Relaxed structures: CuInI4

In CuInI4, every I atom was replaced by Cl or Br. Each began in the structure of CuInI4, and the atoms and the lattice relaxed within its symmetry.

CuInI4 (R-3m), unstable to distortion according to a learned potential, relaxed in PBEsol (Quantum ESPRESSO):
{"group": "R-3m", "cell": {"a": 5.544, "c": 22.564}, "sites": [["Cu", "3a", 0, 0, 0], ["I", "6c", 0, 0, 0.1102], ["I", "6c", 0, 0, 0.3334], ["In", "3b", 0, 0, 0.5]]}
